Cubic Cu3ZnN from first principles

This crystal was derived from Mg3ZnN (Pm-3m) by replacing Mg by Cu.

Method
The geometry is from r2SCAN (our DFT code, 500 eV cutoff) under symmetry constraints. Values from PBEsol (our DFT code) follow a separate relaxation.

Computing times, on virtual CPUs of a shared AMD EPYC server
Method | k-points | One run
r2SCAN (our DFT code) | 8×8×8 | 12 s on 1 CPU
PBEsol (our DFT code) | 8×8×8 | 8.2 s on 1 CPU
SCAN (GPAW) | 8×8×8 | not given
mBEEF (VASP) | 8×8×8 | not given
HSE06 (our DFT code) | 7×7×7 | 29 s on 2 CPUs
HSE03 (our DFT code) | 7×7×7 | 29 s on 2 CPUs
One run is the wall time to compute the 5-atom cell from scratch, at fixed geometry with those k-points, plus any analysis of its bands, orbitals and charges, which differs between methods.

The plasma energy is the unscreened one, from the bands' slopes on the Fermi surface, which was sampled on a fine grid of its own, and not on the k-mesh. It is not the plasmon's energy, which is shifted by transitions between bands. Among metals that have been measured, Drude fits to optical data mostly come within 10% of such values for simple and noble metals. They are up to about 40% lower for transition metals and their compounds, and lower still for strongly correlated ones. The product ρλ of resistivity and mean free path follows from the Fermi surface alone, which was sampled on a fine grid of its own, and not on the k-mesh. It assumes one mean free path λ for all electrons, and gives neither ρ nor λ by itself. The smaller it is, the less resistivity a thin film's or wire's surfaces add. As a guide to real films it is rough: among metals that have been measured, fits to resistivity against thickness match it for some, and are larger for most, at times tenfold.

Structure
The crystal is cubic (Pm-3m). Its primitive cell in fractional coordinates:
a, b, c = 3.893, 3.893, 3.893 Å; α, β, γ = 90°, 90°, 90°
N 0.5 0.5 0.5
Cu 0 0.5 0.5
Cu 0.5 0 0.5
Cu 0.5 0.5 0
Zn 0 0 0

Properties
Formation energy (eV/atom): r2SCAN gives 0.276, PBEsol gives 0.266
Volume per atom (Å³): r2SCAN gives 11.80, PBEsol gives 11.60
Drude plasma energy (mean over directions), in eV: r2SCAN gives 4.59, PBEsol gives 4.57
Resistivity times mean free path, ρλ (mean over directions), in 10⁻¹⁶ Ω m²: r2SCAN gives 13.8, PBEsol gives 13.2

It has no band gap in r2SCAN. It has none in HSE06 or HSE03 either.

Stability
At 0 K, PBEsol finds it unstable, with imaginary vibration at the zone centre (down to 32i cm⁻¹). In r2SCAN it is unstable against its elements.